Trigonal Dy4Ni9Si4P from first principles

The starting structure is that of Y4Rh9Si5 (R-3m), with Y replaced by Dy, Rh replaced by Ni, and the Si on one of its sites replaced by P.

VASP relaxed the atoms and the lattice in PBE, with PBE PAW potentials (Si, P, Ni_pv, Dy_3), a 520 eV cutoff, Gaussian smearing of 0.1 eV and 6×6×6 k-points along the computed cell's own vectors. The spins are collinear and spin–orbit coupling is left out, so no moment has an orbital part. An atom's moment is the part within a sphere round it, so the atoms' moments needn't add up to the cell's.

Computing times, on virtual CPUs of a shared Intel Xeon server
Method | k-points | Work | Runs | Total CPU time
PBE (VASP) | 6×6×6 | 1 cell of 18 atoms, relaxed | 4 | 4.9 h
A total includes any relaxation, mostly from another method's geometry, and further runs for band edges, spin states, other properties or references, whose cells and meshes can differ.

The 4f electrons of Dy are frozen in the core, as in Dy³⁺, so no computed moment includes theirs. By Hund's rules the free ion has 10 μB, from spin and orbit together, and a crystal's field can lower that. The PBE formation energy is against the pure elements, each relaxed by the same method, and has no fitted corrections. In a test on known compounds, such values lay typically 0.05 eV per atom from measured enthalpies, and over 0.18 in one case of ten. It doesn't show whether the crystal is stable against other compounds.

Net spin moment of the 18-atom cell, without the 4f electrons of Dy: PBE gives 0.00 μB
Formation energy: PBE gives −0.716 eV/atom
Volume: PBE gives 14.35 Å³ per atom

In PBE the state given has no atom with a moment of 0.1 μB or more, and no gap or one of under 0.1 eV. Its spins started with sizes of 1.5 μB on Ni. The crystal was first relaxed from a start with parallel spins, and two other patterns of signs were then tried at that geometry. Both ended with much the same moments as the first. An order that wasn't tried may lie lower. The relaxation kept the symmetry of the atoms and their starting spins. Any distortions of under 0.02 Å were then averaged out.

The crystal is trigonal (R-3m). Its 18-atom cell in extended XYZ format, in Å:
18
Lattice="-5.1589 0 0 2.5794 -4.4677 0 2.5794 1.4892 11.2097" pbc="T T T"
Si 0 -2.978 1.856
Si 2.579 -1.489 9.386
Si 0 0 9.354
Si -2.579 -1.489 1.824
P 2.579 -1.489 5.605
Ni -1.292 -0.746 7.584
Ni -2.579 -0.002 3.626
Ni -1.29 -2.234 0
Ni -1.292 -2.233 3.626
Ni 1.29 -2.234 0
Ni 2.579 -2.976 7.584
Ni -2.579 0 0
Ni 1.292 -2.233 3.626
Ni 1.292 -0.746 7.584
Dy 0 0 1.707
Dy 0 0 5
Dy 0 -2.978 6.21
Dy 0 -2.978 9.503

Spin moments in μB, without the 4f electrons of Dy, in the same order of atoms:
PBE: 0.00 0.00 0.00 0.00 0.00 0.00 0.00 0.00 0.00 0.00 0.00 0.00 0.00 0.00 0.00 0.00 0.00 0.00